Relaxed structures: La2AlSi

Films of La2AlSi with (100) faces were cut to different thicknesses. Each has the bulk's composition, and bare surfaces. Indices refer to the conventional cell of the ordered crystal (P21/m). The in-plane lattice was held at the bulk's, and all atoms relaxed.

La2AlSi (P21/m), relaxed in PBEsol:
{"group": "P2_1/m", "cell": {"a": 6.167, "b": 4.076, "c": 8.88, "beta": 108.86}, "sites": [["Al", "2e", 0.3513, 0.25, 0.7205], ["La", "2e", 0.2066, 0.75, 0.4267], ["La", "2e", 0.276, 0.25, 0.07], ["Si", "2e", 0.1521, 0.75, 0.7869]]}

La2AlSi (P21/m), relaxed in r2SCAN+D4:
{"group": "P2_1/m", "cell": {"a": 6.217, "b": 4.122, "c": 9.014, "beta": 108.18}, "sites": [["Al", "2e", 0.3506, 0.25, 0.7203], ["La", "2e", 0.2048, 0.75, 0.4278], ["La", "2e", 0.2804, 0.25, 0.0691], ["Si", "2e", 0.1524, 0.75, 0.7867]]}

The (100) surface of La2AlSi (P21/m), 5.8 Å film, relaxed in r2SCAN:
8
Lattice="4.1343 0 0 0 9.046 0 0 0 17.1004" pbc="T T F"
Al 3.101 1.102 6.783
La 3.101 7.068 6.944
La 1.034 3.458 7.115
Si 1.034 0.185 8.062
Si 3.101 4.801 9.039
La 3.101 1.529 9.985
La 1.034 6.964 10.156
Al 1.034 3.884 10.317

The (100) surface of La2AlSi (P21/m), 5.8 Å film, relaxed in PBEsol:
8
Lattice="4.0754 0 0 0 8.8795 0 0 0 17.1004" pbc="T T F"
Al 3.057 1.126 6.739
La 3.057 6.929 6.985
La 1.019 3.447 7.152
Si 1.019 0.19 8.04
Si 3.057 4.704 9.06
La 3.057 1.447 9.949
La 1.019 6.845 10.115
Al 1.019 3.769 10.361

The (100) surface of La2AlSi (P21/m), 5.8 Å film, relaxed in r2SCAN+D4:
8
Lattice="4.1211 0 0 0 9.0145 0 0 0 17.1004" pbc="T T F"
Al 3.091 1.1 6.781
La 3.091 7.039 6.938
La 1.03 3.453 7.114
Si 1.03 0.181 8.059
Si 3.091 4.788 9.041
La 3.091 1.516 9.986
La 1.03 6.944 10.163
Al 1.03 3.869 10.319

The (100) surface of La2AlSi (P21/m), 11.7 Å film, relaxed in r2SCAN:
16
Lattice="4.1343 0 0 0 9.046 0 0 0 22.9369" pbc="T T F"
Al 3.101 1.113 6.586
La 3.101 6.988 6.957
La 1.034 3.465 7.181
Si 1.034 0.132 7.81
Si 3.101 4.794 9.249
La 3.101 1.436 9.793
La 1.034 7.075 10.251
Al 1.034 3.813 10.44
Al 3.101 8.19 12.497
La 3.101 4.928 12.685
La 1.034 1.521 13.144
Si 1.034 7.209 13.688
Si 3.101 2.825 15.127
La 3.101 8.538 15.756
La 1.034 5.015 15.98
Al 1.034 1.844 16.351

The (100) surface of La2AlSi (P21/m), 11.7 Å film, relaxed in PBEsol:
16
Lattice="4.0754 0 0 0 8.8795 0 0 0 22.9369" pbc="T T F"
Al 3.057 1.149 6.609
La 3.057 6.849 7.054
La 1.019 3.476 7.25
Si 1.019 0.148 7.823
Si 3.057 4.709 9.29
La 3.057 1.393 9.81
La 1.019 6.958 10.251
Al 1.019 3.723 10.481
Al 3.057 8.059 12.456
La 3.057 4.824 12.686
La 1.019 1.51 13.127
Si 1.019 7.072 13.647
Si 3.057 2.754 15.113
La 3.057 8.306 15.687
La 1.019 4.933 15.883
Al 1.019 1.753 16.328

The (100) surface of La2AlSi (P21/m), 11.7 Å film, relaxed in r2SCAN+D4:
16
Lattice="4.1211 0 0 0 9.0145 0 0 0 22.9369" pbc="T T F"
Al 3.091 1.11 6.596
La 3.091 6.958 6.956
La 1.03 3.461 7.187
Si 1.03 0.132 7.823
Si 3.091 4.78 9.255
La 3.091 1.429 9.803
La 1.03 7.053 10.252
Al 1.03 3.799 10.443
Al 3.091 8.162 12.493
La 3.091 4.908 12.685
La 1.03 1.518 13.134
Si 1.03 7.181 13.682
Si 3.091 2.814 15.114
La 3.091 8.5 15.75
La 1.03 5.003 15.981
Al 1.03 1.836 16.341

The (100) surface of La2AlSi (P21/m), 17.5 Å film, relaxed in r2SCAN:
24
Lattice="4.1343 0 0 0 9.046 0 0 0 28.7734" pbc="T T F"
Al 3.101 1.095 6.531
La 3.101 6.946 6.913
La 1.034 3.441 7.157
Si 1.034 0.115 7.742
Si 3.101 4.749 9.235
La 3.101 1.403 9.748
La 1.034 7.03 10.151
Al 1.034 3.772 10.442
Al 3.101 8.183 12.364
La 3.101 4.906 12.673
La 1.034 1.515 13.154
Si 1.034 7.196 13.527
Si 3.101 2.777 15.246
La 3.101 8.458 15.62
La 1.034 5.067 16.1
Al 1.034 1.79 16.409
Al 3.101 6.201 18.332
La 3.101 2.943 18.623
La 1.034 8.571 19.026
Si 1.034 5.224 19.539
Si 3.101 0.812 21.032
La 3.101 6.532 21.616
La 1.034 3.027 21.86
Al 1.034 8.878 22.243

The (100) surface of La2AlSi (P21/m), 17.5 Å film, relaxed in PBEsol:
24
Lattice="4.0754 0 0 0 8.8795 0 0 0 28.7734" pbc="T T F"
Al 3.057 1.178 6.598
La 3.057 6.849 7.082
La 1.019 3.491 7.264
Si 1.019 0.178 7.797
Si 3.057 4.692 9.321
La 3.057 1.391 9.81
La 1.019 6.945 10.198
Al 1.019 3.713 10.518
Al 3.057 8.055 12.378
La 3.057 4.809 12.723
La 1.019 1.512 13.166
Si 1.019 7.064 13.539
Si 3.057 2.725 15.235
La 3.057 8.278 15.608
La 1.019 4.981 16.05
Al 1.019 1.734 16.395
Al 3.057 6.077 18.256
La 3.057 2.845 18.575
La 1.019 8.399 18.963
Si 1.019 5.098 19.453
Si 3.057 0.732 20.976
La 3.057 6.299 21.509
La 1.019 2.94 21.692
Al 1.019 8.612 22.176

The (100) surface of La2AlSi (P21/m), 17.5 Å film, relaxed in r2SCAN+D4:
24
Lattice="4.1211 0 0 0 9.0145 0 0 0 28.7734" pbc="T T F"
Al 3.091 1.089 6.55
La 3.091 6.914 6.921
La 1.03 3.434 7.173
Si 1.03 0.112 7.766
Si 3.091 4.735 9.25
La 3.091 1.395 9.766
La 1.03 7.008 10.163
Al 1.03 3.758 10.454
Al 3.091 8.154 12.371
La 3.091 4.884 12.683
La 1.03 1.512 13.152
Si 1.03 7.17 13.532
Si 3.091 2.768 15.241
La 3.091 8.426 15.621
La 1.03 5.054 16.091
Al 1.03 1.784 16.402
Al 3.091 6.18 18.319
La 3.091 2.931 18.61
La 1.03 8.544 19.007
Si 1.03 5.203 19.523
Si 3.091 0.812 21.008
La 3.091 6.504 21.601
La 1.03 3.024 21.852
Al 1.03 8.85 22.223
